Relaxed structures: CrP

The amount of S in CrP was varied, by putting it in place of one P atom in cells of 36, 16 and 8 atoms. In each cell the atoms and the lattice relaxed.

CrP (P-6m2), relaxed in r2SCAN (VASP):
{"group": "P-6m2", "cell": {"a": 3.067, "c": 2.978}, "sites": [["Cr", "1e", "2/3", "1/3", 0], ["P", "1b", 0, 0, 0.5]]}

CrP (P-6m2), relaxed in LDA (Quantum ESPRESSO):
{"group": "P-6m2", "cell": {"a": 3.017, "c": 2.953}, "sites": [["Cr", "1e", "2/3", "1/3", 0], ["P", "1b", 0, 0, 0.5]]}

S substituting for P in CrP (P-6m2), 5.56% S, relaxed in r2SCAN (VASP):
{"group": "R3m", "cell": {"a": 9.214, "c": 17.834}, "sites": [["Cr", "9b", 0.1107, 0.2214, 0.0552], ["Cr", "9b", 0.1108, 0.2216, 0.8893], ["Cr", "9b", 0.111, 0.5555, 0.3889], ["Cr", "9b", 0.111, 0.2221, 0.5555], ["Cr", "9b", 0.1111, 0.2222, 0.3889], ["Cr", "9b", 0.1111, 0.2222, 0.2221], ["P", "3a", 0, 0, 0.1394], ["P", "3a", 0, 0, 0.3056], ["P", "3a", 0, 0, 0.4722], ["P", "3a", 0, 0, 0.6389], ["P", "3a", 0, 0, 0.805], ["P", "18c", 0.0001, 0.3334, 0.8056], ["P", "18c", 0.0014, 0.3337, 0.3056], ["S", "3a", 0, 0, 0.9721]]}

S substituting for P in CrP (P-6m2), 5.56% S, relaxed in PBEsol (VASP):
{"group": "R3m", "cell": {"a": 9.118, "c": 17.805}, "sites": [["Cr", "9b", 0.1105, 0.2209, 0.055], ["Cr", "9b", 0.1105, 0.2211, 0.8895], ["Cr", "9b", 0.111, 0.2221, 0.5555], ["Cr", "9b", 0.1111, 0.2221, 0.3889], ["Cr", "9b", 0.1111, 0.5555, 0.3889], ["Cr", "9b", 0.1111, 0.2222, 0.2221], ["P", "3a", 0, 0, 0.1394], ["P", "3a", 0, 0, 0.3056], ["P", "3a", 0, 0, 0.4722], ["P", "3a", 0, 0, 0.6389], ["P", "3a", 0, 0, 0.805], ["P", "18c", 0.0002, 0.3333, 0.8056], ["P", "18c", 0.0013, 0.3337, 0.3056], ["S", "3a", 0, 0, 0.9722]]}

S substituting for P in CrP (P-6m2), 12.5% S, relaxed in r2SCAN (VASP):
{"group": "P-6m2", "cell": {"a": 6.156, "c": 5.931}, "sites": [["Cr", "2i", "2/3", "1/3", 0.25], ["Cr", "6n", 0.1672, 0.3343, 0.2509], ["P", "1c", "1/3", "2/3", 0], ["P", "3j", 0.3332, 0.1666, 0], ["P", "3k", 0.3346, 0.1673, 0.5], ["S", "1d", "1/3", "2/3", 0.5]]}

S substituting for P in CrP (P-6m2), 12.5% S, relaxed in PBEsol (VASP):
{"group": "P-6m2", "cell": {"a": 6.092, "c": 5.915}, "sites": [["Cr", "2h", "1/3", "2/3", 0.2499], ["Cr", "6n", 0.3319, 0.1659, 0.2513], ["P", "1a", 0, 0, 0], ["P", "3j", 0.5, 0, 0], ["P", "3k", 0.0014, 0.5007, 0.5], ["S", "1b", 0, 0, 0.5]]}

S substituting for P in CrP (P-6m2), 25% S, relaxed in r2SCAN (VASP):
8
Lattice="-3.0906 0 -2.9517 3.0906 0 -2.9517 0 -5.3475 2.9517" pbc="T T T"
Cr 0 -5.343 -2.947
S 0 -3.564 -1.476
P -1.538 -0.888 -1.476
P 1.538 -0.888 -1.476
Cr 0 -5.343 -0.005
Cr -1.545 -2.678 0
Cr 1.545 -2.678 0
P 0 -3.572 1.476

S substituting for P in CrP (P-6m2), 25% S, relaxed in PBEsol (VASP):
8
Lattice="-3.0566 0 -2.9437 3.0566 0 -2.9437 0 -5.2897 2.9437" pbc="T T T"
Cr 0 -5.283 -2.935
S 0 -3.526 -1.472
P -1.521 -0.878 -1.472
P 1.521 -0.878 -1.472
Cr 0 -5.283 -0.008
Cr -1.528 -2.652 0
Cr 1.528 -2.652 0
P 0 -3.533 1.472

S substituting for P in CrP (P-6m2), 25% S, relaxed in LDA (Quantum ESPRESSO):
8
Lattice="-3.0371 0 -2.9223 3.0371 0 -2.9223 0 -5.2567 2.9223" pbc="T T T"
Cr 0 -5.249 -2.914
S 0 -3.505 -1.461
P -1.511 -0.872 -1.461
P 1.511 -0.872 -1.461
Cr 0 -5.249 -0.009
Cr -1.519 -2.636 0
Cr 1.519 -2.636 0
P 0 -3.512 1.461
